Relaxed structures: W3MoGe2Si6

One point defect at a time was put into W3MoGe2Si6: Si vacancy (next to 3 Ge, 2 Si and 5 W); Ge vacancy; W-on-Ge antisite. The perfect cell has 36 atoms. Its lattice was held, and the atoms relaxed.

A neutral Si vacancy (next to 3 Ge, 2 Si and 5 W) in W3MoGe2Si6 (C2/m), 36-atom cell, relaxed in r2SCAN:
35
Lattice="4.266 -4.8556 -0.0064 -4.266 -4.8556 0.0064 3.5969 0 -12.0037" pbc="T T T"
W 3.577 -6.542 -11.931
W 3.577 -3.17 -11.931
Ge 1.179 -6.458 -10.983
Ge 5.402 -4.856 -11.018
Ge 1.179 -3.253 -10.983
Si 3.026 -8.097 -9.966
Si 3.026 -1.614 -9.966
Si 3.033 -4.856 -9.95
W 4.831 -6.471 -8.943
W 0.555 -4.856 -8.937
W 4.831 -3.24 -8.943
Si 2.394 -6.482 -7.965
Si 2.394 -3.229 -7.965
Si -1.872 -4.856 -7.95
Si -0.021 -6.47 -6.971
Si 4.248 -4.856 -6.987
Si -0.021 -3.241 -6.971
Mo 1.795 -8.089 -6.011
Mo 1.797 -4.856 -6.02
Mo 1.795 -1.622 -6.011
Si 3.622 -6.479 -5.025
Si 3.622 -3.232 -5.025
Si -0.628 -4.856 -4.944
Si 1.205 -6.416 -3.955
Si 5.464 -4.856 -4.032
Si 1.205 -3.295 -3.955
W -1.267 -6.512 -3.085
W 3.104 -4.856 -3.089
W -1.267 -3.199 -3.085
Si 0.566 -8.051 -2.029
Si 0.566 -1.66 -2.029
Ge 2.345 -6.391 -1.125
Ge -1.66 -4.856 -1.115
Ge 2.345 -3.32 -1.125
W -4.235 -4.856 0.003

A neutral Si vacancy (next to 3 Ge, 2 Si and 5 W) in W3MoGe2Si6 (C2/m), 36-atom cell, relaxed in PBEsol:
35
Lattice="4.2674 -4.8381 -0.0133 -4.2674 -4.8381 0.0133 3.6175 0 -11.9727" pbc="T T T"
W 3.597 -6.516 -11.906
W 3.597 -3.16 -11.906
Ge 1.198 -6.436 -10.958
Ge 5.423 -4.838 -10.991
Ge 1.198 -3.24 -10.958
Si 3.041 -8.068 -9.942
Si 3.047 -4.838 -9.928
Si 3.041 -1.608 -9.942
W 4.847 -6.448 -8.925
W 0.57 -4.838 -8.912
W 4.847 -3.228 -8.925
Si 2.41 -6.458 -7.944
Si -1.857 -4.838 -7.921
Si 2.41 -3.218 -7.944
Si 4.26 -4.838 -6.97
Si -0.009 -6.446 -6.947
Si -0.009 -3.23 -6.947
Mo 1.808 -8.059 -5.993
Mo 1.811 -4.838 -6.003
Mo 1.808 -1.617 -5.993
Si 3.636 -6.458 -5.015
Si 3.636 -3.218 -5.015
Si -0.62 -4.838 -4.935
Si 5.475 -4.838 -4.028
Si 1.208 -6.385 -3.935
Si 1.208 -3.291 -3.935
W -1.26 -6.487 -3.071
W 3.111 -4.838 -3.084
W -1.26 -3.189 -3.071
Si 0.572 -8.029 -2.022
Si 0.572 -1.647 -2.022
Ge 2.338 -6.363 -1.127
Ge -1.662 -4.838 -1.108
Ge 2.338 -3.314 -1.127
W -4.24 -4.838 0.007

A neutral Ge vacancy in W3MoGe2Si6 (C2/m), 36-atom cell, relaxed in r2SCAN:
35
Lattice="4.266 -4.8556 -0.0064 -4.266 -4.8556 0.0064 3.5969 0 -12.0037" pbc="T T T"
W 3.622 -6.494 -11.971
W 7.817 -4.856 -11.988
W 3.622 -3.217 -11.971
Ge 1.175 -6.391 -11.066
Ge 1.175 -3.32 -11.066
Ge 5.45 -4.856 -10.968
Si 3.036 -8.078 -9.957
Si 3.023 -4.856 -10.002
Si 3.036 -1.633 -9.957
W 4.833 -6.48 -8.957
W 4.833 -3.231 -8.957
W 0.558 -4.856 -8.934
Si 2.388 -6.471 -7.977
Si -1.877 -4.856 -7.959
Si 2.388 -3.24 -7.977
Si -0.024 -6.48 -6.978
Si 4.24 -4.856 -6.994
Si -0.024 -3.231 -6.978
Mo 1.792 -8.096 -6.013
Mo 1.804 -4.856 -6.014
Mo 1.792 -1.615 -6.013
Si 3.625 -6.478 -4.997
Si -0.647 -4.856 -5.002
Si 3.625 -3.233 -4.997
Si 1.191 -6.462 -4.004
Si -3.031 -4.856 -3.967
Si 1.191 -3.249 -4.004
W -1.218 -6.508 -3.089
W 3.014 -4.856 -3.06
W -1.218 -3.203 -3.089
Si 0.626 -8.18 -1.997
Si 0.404 -4.856 -1.973
Si 0.626 -1.531 -1.997
Ge 2.43 -6.524 -1.077
Ge 2.43 -3.187 -1.077

A neutral Ge vacancy in W3MoGe2Si6 (C2/m), 36-atom cell, relaxed in PBEsol:
35
Lattice="4.2674 -4.8381 -0.0133 -4.2674 -4.8381 0.0133 3.6175 0 -11.9727" pbc="T T T"
W 7.837 -4.838 -11.965
W 3.639 -6.469 -11.943
W 3.639 -3.207 -11.943
Ge 1.195 -6.362 -11.047
Ge 1.195 -3.314 -11.047
Ge 5.466 -4.838 -10.947
Si 3.038 -4.838 -9.972
Si 3.048 -8.047 -9.935
Si 3.048 -1.629 -9.935
W 4.848 -6.457 -8.938
W 0.572 -4.838 -8.909
W 4.848 -3.219 -8.938
Si 2.403 -6.448 -7.957
Si 2.403 -3.228 -7.957
Si -1.863 -4.838 -7.934
Si -0.015 -6.456 -6.954
Si 4.251 -4.838 -6.978
Si -0.015 -3.22 -6.954
Mo 1.804 -8.067 -5.996
Mo 1.815 -4.838 -5.997
Mo 1.804 -1.609 -5.996
Si 3.636 -6.454 -4.99
Si -0.637 -4.838 -4.986
Si 3.636 -3.222 -4.99
Si 1.196 -6.44 -3.99
Si -3.027 -4.838 -3.956
Si 1.196 -3.236 -3.99
W -1.213 -6.483 -3.073
W 3.022 -4.838 -3.054
W -1.213 -3.193 -3.073
Si 0.641 -8.158 -1.984
Si 0.408 -4.838 -1.962
Si 0.641 -1.518 -1.984
Ge 2.43 -6.493 -1.076
Ge 2.43 -3.183 -1.076

A neutral W-on-Ge antisite in W3MoGe2Si6 (C2/m), 36-atom cell, relaxed in r2SCAN:
36
Lattice="4.266 -4.8556 -0.0064 -4.266 -4.8556 0.0064 3.5969 0 -12.0037" pbc="T T T"
W 3.585 -6.458 -11.993
W 3.585 -3.253 -11.993
Ge 1.179 -6.455 -10.92
Ge 5.435 -4.856 -10.944
Ge 1.179 -3.257 -10.92
Si 3.034 -8.089 -9.934
Si 3.026 -4.856 -9.923
Si 3.034 -1.622 -9.934
W 4.826 -6.477 -8.948
W 0.553 -4.856 -8.911
W 4.826 -3.234 -8.948
Si 2.39 -6.479 -7.951
Si -1.879 -4.856 -7.951
Si 2.39 -3.232 -7.951
Si -0.024 -6.475 -6.985
Si 4.242 -4.856 -6.99
Si -0.024 -3.237 -6.985
Mo 1.796 -8.095 -6.003
Mo 1.797 -4.856 -6.008
Mo 1.796 -1.616 -6.003
Si 3.613 -6.46 -5.044
Si -0.647 -4.856 -5.037
Si 3.613 -3.251 -5.044
Si 1.203 -6.475 -4.06
Si 1.203 -3.236 -4.06
Si 5.464 -4.856 -4.042
W -1.225 -6.482 -3.077
W 3.011 -4.856 -3.077
W -1.225 -3.229 -3.077
Si 0.569 -8.108 -2.068
Si 0.559 -4.856 -2.081
Si 0.569 -1.603 -2.068
Ge 2.423 -6.485 -1.049
W -1.809 -4.856 -1.031
Ge 2.423 -3.226 -1.049
W -4.209 -4.856 -0.002

A neutral W-on-Ge antisite in W3MoGe2Si6 (C2/m), 36-atom cell, relaxed in PBEsol:
36
Lattice="4.2674 -4.8381 -0.0133 -4.2674 -4.8381 0.0133 3.6175 0 -11.9727" pbc="T T T"
W 3.603 -6.432 -11.96
W 3.603 -3.244 -11.96
Ge 1.199 -6.429 -10.897
Ge 5.456 -4.838 -10.922
Ge 1.199 -3.248 -10.897
Si 3.047 -8.06 -9.911
Si 3.04 -4.838 -9.895
Si 3.047 -1.617 -9.911
W 4.842 -6.454 -8.928
W 0.566 -4.838 -8.884
W 4.842 -3.222 -8.928
Si 2.405 -6.456 -7.932
Si -1.864 -4.838 -7.925
Si 2.405 -3.22 -7.932
Si -0.014 -6.451 -6.962
Si 4.253 -4.838 -6.975
Si -0.014 -3.225 -6.962
Mo 1.808 -8.066 -5.985
Mo 1.809 -4.838 -5.993
Mo 1.808 -1.61 -5.985
Si 3.626 -6.437 -5.037
Si -0.636 -4.838 -5.021
Si 3.626 -3.239 -5.037
Si 1.208 -6.451 -4.048
Si 5.47 -4.838 -4.037
Si 1.208 -3.226 -4.048
W -1.218 -6.463 -3.067
W 3.018 -4.838 -3.071
W -1.218 -3.213 -3.067
Si 0.575 -8.074 -2.056
Si 0.564 -4.838 -2.07
Si 0.575 -1.603 -2.056
Ge 2.422 -6.458 -1.043
W -1.814 -4.838 -1.043
Ge 2.422 -3.218 -1.043
W -4.211 -4.838 0.006
